Crystal record: CdSb2 (Pa-3)

CdSb2 was derived from CdSb2 (I4122) by relaxing it anew from the pyrite structure.

Method
r2SCAN: meta-GGA DFT (VASP), gave the structure
HSE06: hybrid DFT (VASP), at the r2SCAN geometry
PBEsol: plane-wave DFT (VASP), relaxed for itself
PET-MAD-S 1.6: machine-learned potential, relaxed for itself

Computing times, on virtual CPUs of a shared Intel Xeon server
Method | k-points | One run
r2SCAN (VASP) | 5×5×5 | 3.5 min on 1 CPU
PBEsol (VASP) | 5×5×5 | 2.5 min on 1 CPU
MS-B86bl (VASP) | 5×5×5 | 2.8 min on 1 CPU
TPSS (VASP) | 5×5×5 | 2.6 min on 2 CPUs
HSE06 (VASP) | 6×6×6 | 25 min on 16 CPUs
HSEsol (VASP) | 6×6×6 | 28 min on 16 CPUs
PET-MAD-S 1.6 | n/a | under 1 s on 1 CPU
One run is the wall time to compute the 12-atom cell from scratch, at fixed geometry with those k-points, plus any analysis of its bands, orbitals and charges, which differs between methods. HSE06 (VASP) takes its exact exchange from every second k-point along each axis. HSEsol (VASP) takes its exact exchange from every second k-point along each axis.

A machine-learned potential finds that this structure, once disturbed, distorts and gains at least 94 meV per atom. HSE06 tends to make a metal's bands too wide and its moments too large, so a GGA is often nearer to measurement. The density of states is a broadened average over interpolated bands, and can be 20% or more from the value at the Fermi level itself.

Structure
The crystal is cubic (Pa-3). Its primitive cell in POSCAR format:
CdSb2
1.0
7.0549 0 0
0 7.0549 0
0 0 7.0549
Cd Sb
4 8
Direct
0 0 0
0.5 0 0.5
0 0.5 0.5
0.5 0.5 0
0.3851 0.3851 0.3851
0.1149 0.6149 0.8851
0.6149 0.8851 0.1149
0.8851 0.1149 0.6149
0.6149 0.6149 0.6149
0.8851 0.3851 0.1149
0.3851 0.1149 0.8851
0.1149 0.8851 0.3851

Properties
Formation energy (eV/atom): r2SCAN gives 0.139, PBEsol gives 0.157, PET-MAD-S 1.6 gives 0.149
Volume per atom (Å³): r2SCAN gives 29.26, PBEsol gives 27.97, PET-MAD-S 1.6 gives 29.26
Bulk modulus (GPa): PET-MAD-S 1.6 gives 42
Density of states within 0.4 eV of E_F (states/eV per atom): r2SCAN gives 0.59, HSE06 gives 0.54, PBEsol gives 0.59
Highest phonon at Γ (cm⁻¹): PBEsol gives 150, PET-MAD-S 1.6 gives 165

It has no band gap in r2SCAN, and the states at the Fermi level are mainly Sb p. It has none in HSE06 or HSEsol either.

Stability
At 0 K, r2SCAN finds almost no stiffness against one strain. In r2SCAN another structure, of space group I4122, lies 199 meV/atom lower.